Relaxed structures: HfZrO4

Films of HfZrO4 with (010) faces were cut to different thicknesses. Each has the bulk's composition, and bare surfaces. Indices refer to the conventional cell of the ordered crystal (P21/m). On the tetragonal axes of the simpler crystal in which Zr and Hf aren't told apart, (010) is of the type {100}. The in-plane lattice was held at the bulk's, and all atoms relaxed.

The (010) surface of HfZrO4 (P21/m), 3.6 Å film, relaxed in PBE (GPAW):
12
Lattice="7.2117 0.0002 0 -0.0001 5.248 0 0 0 14.8035" pbc="T T F"
O 6.329 2.719 6.439
O 6.329 5.153 6.439
O 2.684 2.716 6.471
O 2.685 5.156 6.47
Hf 0.889 3.936 6.936
Zr 4.522 3.936 6.929
Zr 2.69 1.312 7.875
Hf 6.322 1.313 7.868
O 4.527 0.092 8.333
O 4.527 2.532 8.333
O 0.883 0.095 8.364
O 0.882 2.529 8.365

The (010) surface of HfZrO4 (P21/m), 5.4 Å film, relaxed in PBE (GPAW):
18
Lattice="7.2117 0.0002 0 -0.0001 5.248 0 0 0 16.6071" pbc="T T F"
O 6.385 4.695 5.757
O 2.959 3.226 6.085
O 6.433 2.358 6.609
Zr 4.831 3.735 6.595
Hf 0.923 3.895 6.58
O 2.037 0.338 6.783
Zr 2.769 1.265 8.304
Hf 6.374 1.303 8.304
O 4.53 2.464 8.304
O 1.204 2.59 8.304
O 0.049 4.712 8.304
O 4.647 5.105 8.304
O 2.037 0.338 9.824
O 6.433 2.358 9.998
Zr 4.831 3.735 10.012
Hf 0.923 3.895 10.027
O 2.959 3.226 10.523
O 6.385 4.695 10.85

The (010) surface of HfZrO4 (P21/m), 7.2 Å film, relaxed in PBE (GPAW):
24
Lattice="7.2117 0.0002 0 -0.0001 5.248 0 0 0 18.4106" pbc="T T F"
O 2.705 0.365 6.36
O 6.312 0.379 6.352
O 2.671 3.173 6.416
O 6.34 3.189 6.398
Hf 0.894 4.465 6.781
Zr 4.519 4.485 6.778
Zr 2.697 1.796 7.861
Hf 6.317 1.807 7.87
O 0.897 0.689 8.159
O 4.514 0.685 8.154
O 4.52 3.195 8.335
O 0.889 3.2 8.367
O 6.322 2.048 10.044
O 2.692 2.053 10.076
O 2.698 4.563 10.256
O 6.314 4.559 10.252
Hf 0.894 3.441 10.541
Zr 4.514 3.452 10.549
Zr 2.692 0.763 11.633
Hf 6.317 0.783 11.63
O 0.871 2.059 12.013
O 4.541 2.075 11.995
O 0.899 4.869 12.058
O 4.507 4.883 12.051
